Relaxed structures: HfSeH2

Biaxial strain was applied to HfSeH2 in the (0001) plane. Positive strain is tensile. Indices refer to the conventional cell of the ordered crystal (R3m). The atoms and the rest of the lattice relaxed, so that the only stress is the imposed one.

HfSeH2 (R3m), relaxed in BLYP (VASP):
{"group": "R3m", "cell": {"a": 3.534, "c": 14.073}, "sites": [["H", "3a", 0, 0, 0.3876], ["H", "3a", 0, 0, 0.686], ["Hf", "3a", 0, 0, 0.0012], ["Se", "3a", 0, 0, 0.2046]]}

HfSeH2 (R3m), relaxed in vdW-DF3-opt1 (Quantum ESPRESSO):
{"group": "R3m", "cell": {"a": 3.46, "c": 13.668}, "sites": [["H", "3a", 0, 0, 0.3894], ["H", "3a", 0, 0, 0.6883], ["Hf", "3a", 0, 0, 0], ["Se", "3a", 0, 0, 0.2018]]}

HfSeH2 (R3m), relaxed in rev-vdW-DF2 (CP2K):
{"group": "R3m", "cell": {"a": 3.438, "c": 13.804}, "sites": [["H", "3a", 0, 0, 0.312], ["H", "3a", 0, 0, 0.6119], ["Hf", "3a", 0, 0, 0.9991], ["Se", "3a", 0, 0, 0.7975]]}

HfSeH2 (R3m), -0.75% biaxial strain in the (0001) plane, relaxed in HSE06 (our DFT code):
{"group": "R3m", "cell": {"a": 3.447, "c": 13.726}, "sites": [["H", "3a", 0, 0, 0.3119], ["H", "3a", 0, 0, 0.6109], ["Hf", "3a", 0, 0, 0.0002], ["Se", "3a", 0, 0, 0.7975]]}

HfSeH2 (R3m), -0.75% biaxial strain in the (0001) plane, relaxed in PBEsol (our DFT code):
{"group": "R3m", "cell": {"a": 3.415, "c": 13.62}, "sites": [["H", "3a", 0, 0, 0.3895], ["H", "3a", 0, 0, 0.69], ["Hf", "3a", 0, 0, 0.9992], ["Se", "3a", 0, 0, 0.2009]]}

HfSeH2 (R3m), -0.75% biaxial strain in the (0001) plane, relaxed in r2SCAN (our DFT code):
{"group": "R3m", "cell": {"a": 3.448, "c": 13.765}, "sites": [["H", "3a", 0, 0, 0.312], ["H", "3a", 0, 0, 0.6114], ["Hf", "3a", 0, 0, 0.9998], ["Se", "3a", 0, 0, 0.7973]]}

HfSeH2 (R3m), -0.75% biaxial strain in the (0001) plane, relaxed in BLYP (VASP):
{"group": "R3m", "cell": {"a": 3.507, "c": 14.115}, "sites": [["H", "3a", 0, 0, 0.3877], ["H", "3a", 0, 0, 0.6862], ["Hf", "3a", 0, 0, 0.0011], ["Se", "3a", 0, 0, 0.2045]]}

HfSeH2 (R3m), -0.75% biaxial strain in the (0001) plane, relaxed in vdW-DF3-opt1 (Quantum ESPRESSO):
{"group": "R3m", "cell": {"a": 3.434, "c": 13.701}, "sites": [["H", "3a", 0, 0, 0.3894], ["H", "3a", 0, 0, 0.6887], ["Hf", "3a", 0, 0, 0.9999], ["Se", "3a", 0, 0, 0.2015]]}

HfSeH2 (R3m), -0.75% biaxial strain in the (0001) plane, relaxed in rev-vdW-DF2 (CP2K):
{"group": "R3m", "cell": {"a": 3.412, "c": 13.836}, "sites": [["H", "3a", 0, 0, 0.3881], ["H", "3a", 0, 0, 0.6883], ["Hf", "3a", 0, 0, 0.0007], ["Se", "3a", 0, 0, 0.2024]]}

HfSeH2 (R3m), -1.5% biaxial strain in the (0001) plane, relaxed in HSE06 (our DFT code):
{"group": "R3m", "cell": {"a": 3.421, "c": 13.758}, "sites": [["H", "3a", 0, 0, 0.3891], ["H", "3a", 0, 0, 0.6885], ["Hf", "3a", 0, 0, 0.9997], ["Se", "3a", 0, 0, 0.2022]]}

HfSeH2 (R3m), -1.5% biaxial strain in the (0001) plane, relaxed in PBEsol (our DFT code):
{"group": "R3m", "cell": {"a": 3.389, "c": 13.651}, "sites": [["H", "3a", 0, 0, 0.3095], ["H", "3a", 0, 0, 0.6105], ["Hf", "3a", 0, 0, 0.0011], ["Se", "3a", 0, 0, 0.7994]]}

HfSeH2 (R3m), -1.5% biaxial strain in the (0001) plane, relaxed in r2SCAN (our DFT code):
{"group": "R3m", "cell": {"a": 3.422, "c": 13.799}, "sites": [["H", "3a", 0, 0, 0.3117], ["H", "3a", 0, 0, 0.6114], ["Hf", "3a", 0, 0, 0.9999], ["Se", "3a", 0, 0, 0.7975]]}

HfSeH2 (R3m), -1.5% biaxial strain in the (0001) plane, relaxed in BLYP (VASP):
{"group": "R3m", "cell": {"a": 3.48, "c": 14.158}, "sites": [["H", "3a", 0, 0, 0.3877], ["H", "3a", 0, 0, 0.6864], ["Hf", "3a", 0, 0, 0.001], ["Se", "3a", 0, 0, 0.2044]]}

HfSeH2 (R3m), -1.5% biaxial strain in the (0001) plane, relaxed in vdW-DF3-opt1 (Quantum ESPRESSO):
{"group": "R3m", "cell": {"a": 3.408, "c": 13.734}, "sites": [["H", "3a", 0, 0, 0.3894], ["H", "3a", 0, 0, 0.6891], ["Hf", "3a", 0, 0, 0.9996], ["Se", "3a", 0, 0, 0.2013]]}

HfSeH2 (R3m), -1.5% biaxial strain in the (0001) plane, relaxed in rev-vdW-DF2 (CP2K):
{"group": "R3m", "cell": {"a": 3.387, "c": 13.87}, "sites": [["H", "3a", 0, 0, 0.3882], ["H", "3a", 0, 0, 0.6886], ["Hf", "3a", 0, 0, 0.0005], ["Se", "3a", 0, 0, 0.2022]]}

HfSeH2 (R3m), -2.25% biaxial strain in the (0001) plane, relaxed in HSE06 (our DFT code):
{"group": "R3m", "cell": {"a": 3.395, "c": 13.792}, "sites": [["H", "3a", 0, 0, 0.3892], ["H", "3a", 0, 0, 0.6888], ["Hf", "3a", 0, 0, 0.9995], ["Se", "3a", 0, 0, 0.202]]}

HfSeH2 (R3m), -2.25% biaxial strain in the (0001) plane, relaxed in PBEsol (our DFT code):
{"group": "R3m", "cell": {"a": 3.364, "c": 13.686}, "sites": [["H", "3a", 0, 0, 0.3895], ["H", "3a", 0, 0, 0.691], ["Hf", "3a", 0, 0, 0.9987], ["Se", "3a", 0, 0, 0.2003]]}

HfSeH2 (R3m), -2.25% biaxial strain in the (0001) plane, relaxed in r2SCAN (our DFT code):
{"group": "R3m", "cell": {"a": 3.396, "c": 13.838}, "sites": [["H", "3a", 0, 0, 0.3887], ["H", "3a", 0, 0, 0.6886], ["Hf", "3a", 0, 0, 0.9999], ["Se", "3a", 0, 0, 0.2024]]}

HfSeH2 (R3m), -2.25% biaxial strain in the (0001) plane, relaxed in BLYP (VASP):
{"group": "R3m", "cell": {"a": 3.454, "c": 14.21}, "sites": [["H", "3a", 0, 0, 0.3134], ["H", "3a", 0, 0, 0.6121], ["Hf", "3a", 0, 0, 0.9993], ["Se", "3a", 0, 0, 0.7956]]}

HfSeH2 (R3m), -2.25% biaxial strain in the (0001) plane, relaxed in vdW-DF3-opt1 (Quantum ESPRESSO):
{"group": "R3m", "cell": {"a": 3.382, "c": 13.768}, "sites": [["H", "3a", 0, 0, 0.3895], ["H", "3a", 0, 0, 0.6896], ["Hf", "3a", 0, 0, 0.9994], ["Se", "3a", 0, 0, 0.201]]}

HfSeH2 (R3m), -2.25% biaxial strain in the (0001) plane, relaxed in rev-vdW-DF2 (CP2K):
{"group": "R3m", "cell": {"a": 3.361, "c": 13.903}, "sites": [["H", "3a", 0, 0, 0.3111], ["H", "3a", 0, 0, 0.6117], ["Hf", "3a", 0, 0, 0.9997], ["Se", "3a", 0, 0, 0.798]]}

HfSeH2 (R3m), -2.25% biaxial strain in the (0001) plane, other dimensions held, relaxed in HSE06 (our DFT code):
{"group": "R3m", "cell": {"a": 3.395, "c": 13.694}, "sites": [["H", "3a", 0, 0, 0.3894], ["H", "3a", 0, 0, 0.6891], ["Hf", "3a", 0, 0, 0.9995], ["Se", "3a", 0, 0, 0.2015]]}

HfSeH2 (R3m), -2.25% biaxial strain in the (0001) plane, other dimensions held, relaxed in PBEsol (our DFT code):
{"group": "R3m", "cell": {"a": 3.364, "c": 13.588}, "sites": [["H", "3a", 0, 0, 0.3897], ["H", "3a", 0, 0, 0.6913], ["Hf", "3a", 0, 0, 0.9987], ["Se", "3a", 0, 0, 0.1998]]}

HfSeH2 (R3m), -2.25% biaxial strain in the (0001) plane, other dimensions held, relaxed in r2SCAN (our DFT code):
{"group": "R3m", "cell": {"a": 3.396, "c": 13.735}, "sites": [["H", "3a", 0, 0, 0.3889], ["H", "3a", 0, 0, 0.6889], ["Hf", "3a", 0, 0, 0.9999], ["Se", "3a", 0, 0, 0.2019]]}

HfSeH2 (R3m), -2.25% biaxial strain in the (0001) plane, other dimensions held, relaxed in BLYP (VASP):
{"group": "R3m", "cell": {"a": 3.454, "c": 14.079}, "sites": [["H", "3a", 0, 0, 0.3131], ["H", "3a", 0, 0, 0.6119], ["Hf", "3a", 0, 0, 0.9992], ["Se", "3a", 0, 0, 0.7963]]}

HfSeH2 (R3m), -2.25% biaxial strain in the (0001) plane, other dimensions held, relaxed in vdW-DF3-opt1 (Quantum ESPRESSO):
{"group": "R3m", "cell": {"a": 3.382, "c": 13.668}, "sites": [["H", "3a", 0, 0, 0.3897], ["H", "3a", 0, 0, 0.6899], ["Hf", "3a", 0, 0, 0.9994], ["Se", "3a", 0, 0, 0.2005]]}

HfSeH2 (R3m), -2.25% biaxial strain in the (0001) plane, other dimensions held, relaxed in rev-vdW-DF2 (CP2K):
{"group": "R3m", "cell": {"a": 3.361, "c": 13.803}, "sites": [["H", "3a", 0, 0, 0.3108], ["H", "3a", 0, 0, 0.6115], ["Hf", "3a", 0, 0, 0.9997], ["Se", "3a", 0, 0, 0.7985]]}
